Crystal record: In6NP5 (Pmm2)

The starting structure is that of InP (F-43m), with 1/6 of the P replaced by N in one ordered arrangement.

Our DFT code relaxed the cell in r2SCAN, with our DFT code's soft PAW datasets, plane waves to 500 eV, Gaussian smearing of 0.02 eV. That geometry also served for the hybrid HSE06 (VASP). A copy was also relaxed with PBEsol (our DFT code).

Computing times, on virtual CPUs of a shared AMD EPYC server
Method | k-points | One run
r2SCAN (our DFT code) | 6×2×4 | 96 s on 1 CPU
PBEsol (our DFT code) | 6×2×4 | 49 s on 1 CPU
r2SCAN+D3(BJ)-ATM (our DFT code) | 6×2×4 | 58 s on 1 CPU
v2-sregTM (VASP) | 6×2×4 | not given
B3PW91 (VASP) | 3×1×3 | not given
HSE06 (VASP) | 3×1×3 | not given
One run is the wall time to compute the 12-atom cell from scratch, at fixed geometry with those k-points, plus any analysis of its bands, orbitals and charges, which differs between methods.

The formation energy's elemental references include orthorhombic P. The hardness isn't simulated, but is estimated as 0.151 times the shear modulus, by Teter's empirical rule. In tests on known covalent crystals, that was typically within 20% of the measured hardness, and at times 50% off. It leaves out the hardening of real samples by alloying, dopants and other defects.

Band gap (eV): r2SCAN gives 0.00, HSE06 gives 0.40, PBEsol gives 0.00
Formation energy (eV/atom): r2SCAN gives −0.262, PBEsol gives −0.114
Volume per atom (Å³): r2SCAN gives 23.79, PBEsol gives 23.47
Bulk modulus (GPa): PBEsol gives 72
Vickers hardness estimate (GPa): PBEsol gives 5.0

It has no band gap in r2SCAN. The hybrid B3PW91 in the program VASP disagrees on the band gap, giving 0.74 eV.

At 0 K, r2SCAN finds no imaginary vibration at the zone centre.

The crystal is orthorhombic (Pmm2). Its primitive cell in extended XYZ format, in Å:
12
Lattice="4.0665 0 0 0 12.2948 0 0 0 5.7102" pbc="T T T"
N 2.033 0 4.244
P 0 1.877 1.402
P 2.033 3.968 4.284
P 0 6.147 1.457
P 2.033 8.327 4.284
P 0 10.418 1.402
In 0 8.26 0.079
In 2.033 10.53 2.934
In 0 0 5.362
In 2.033 1.764 2.934
In 0 4.034 0.079
In 2.033 6.147 2.946